Relaxed structures: Na2GaAlO4

One point defect at a time was put into Na2GaAlO4: O vacancy (site 4 of 4); Ga vacancy; Al-on-Ga antisite. The perfect cell has 32 atoms. Its lattice was held, and the atoms relaxed.

A neutral O vacancy (site 4 of 4) in Na2GaAlO4 (Pc), 32-atom cell, relaxed in PBEsol (VASP):
31
Lattice="-5.2702 0 -5.4682 5.2738 0 -5.4714 5.272 -7.1089 -0.0016" pbc="T T T"
Na 2.555 -2.675 -8.707
Ga 2.665 -6.372 -8.308
O 4.498 -5.938 -8.328
O 1.817 -4.744 -7.952
Al 5.286 -4.429 -7.852
Na 0.062 -0.918 -7.843
O 2.338 -0.648 -7.565
O -0.376 -4.057 -6.178
O 4.907 -4.057 -6.155
Ga -2.596 -0.759 -6.039
Na 2.614 -4.403 -5.851
Na 7.872 -4.483 -5.795
O -0.792 -1.184 -5.68
Ga 2.661 -0.897 -5.738
O 4.485 -1.182 -5.618
O -3.467 -2.314 -5.44
Al 5.351 -2.651 -5.169
O 1.765 -2.4 -5.171
Na -0.077 -6.159 -5.067
Na 5.22 -6.171 -5.097
Al 0.006 -2.672 -5.13
O 2.248 -6.453 -4.868
O 7.515 -6.541 -4.691
O -0.405 -3.049 -3.435
O 5.034 -3.01 -3.445
Ga 2.667 -6.206 -3.08
Na 2.681 -2.748 -3.088
O 4.486 -5.875 -2.915
O 1.768 -4.72 -2.473
Al 5.35 -4.421 -2.391
Na -0.286 -0.951 -2.391

A neutral Ga vacancy in Na2GaAlO4 (Pc), 32-atom cell, spin-polarized, relaxed in PBEsol (VASP):
31
Lattice="-5.2702 0 -5.4682 5.2738 0 -5.4714 5.272 -7.1089 -0.0016" pbc="T T T"
O 1.824 -2.507 -10.771
Na 2.58 -2.721 -8.65
Ga 2.622 -6.216 -8.51
O 4.436 -5.909 -8.341
Al 5.218 -4.41 -7.861
Na 0.113 -0.824 -7.889
O 1.826 -4.703 -7.836
O 2.375 -0.781 -7.531
O 4.882 -4.062 -6.152
Na 7.862 -4.581 -6.109
O -0.39 -4.062 -6.109
Ga -2.588 -1.001 -5.87
Na 2.619 -4.387 -5.654
O -0.77 -1.219 -5.722
Ga 2.7 -0.858 -5.725
O 4.51 -1.19 -5.473
O 2.243 -6.486 -5.152
O 1.767 -2.358 -5.182
Na 5.049 -6.194 -5.065
Al 0.022 -2.666 -5.109
Al 5.345 -2.705 -5.104
Na -0.003 -6.137 -5.034
O 7.473 -6.426 -4.837
O -0.421 -3.002 -3.414
O 5.005 -3.022 -3.386
Na 2.727 -2.623 -3.136
O 4.749 -5.937 -2.834
O 1.679 -4.548 -2.769
Al 5.36 -4.369 -2.305
Na -0.264 -0.952 -2.303
O 2.165 -0.672 -2.161

A neutral Al-on-Ga antisite in Na2GaAlO4 (Pc), 32-atom cell, relaxed in PBEsol (VASP):
32
Lattice="-5.2702 0 -5.4682 5.2738 0 -5.4714 5.272 -7.1089 -0.0016" pbc="T T T"
O 1.79 -2.398 -10.688
Na 2.619 -2.678 -8.571
Ga 2.664 -6.22 -8.532
O 4.48 -5.908 -8.36
O 1.761 -4.721 -7.967
Al 5.328 -4.435 -7.86
Na -0.036 -0.929 -7.838
O 2.311 -0.581 -7.619
O -0.372 -4.075 -6.157
O 4.929 -4.07 -6.165
Na 2.619 -4.449 -5.856
Na 7.871 -4.438 -5.867
Ga -2.596 -0.889 -5.779
Ga 2.68 -0.884 -5.822
O -0.774 -1.199 -5.63
O 4.499 -1.195 -5.637
O 1.79 -2.399 -5.273
Na -0.038 -6.172 -5.091
Na 5.206 -6.168 -5.099
Al 0.043 -2.687 -5.128
Al 5.312 -2.682 -5.121
O 7.52 -6.47 -4.858
O 2.295 -6.478 -4.79
O -0.331 -3.041 -3.424
O 4.898 -3.032 -3.426
Al 2.68 -6.21 -3.069
Na 2.585 -2.688 -3.127
O 4.415 -5.878 -2.901
O 1.786 -4.785 -2.528
Al 5.285 -4.425 -2.39
Na -0.076 -0.915 -2.38
O 2.245 -0.645 -2.106
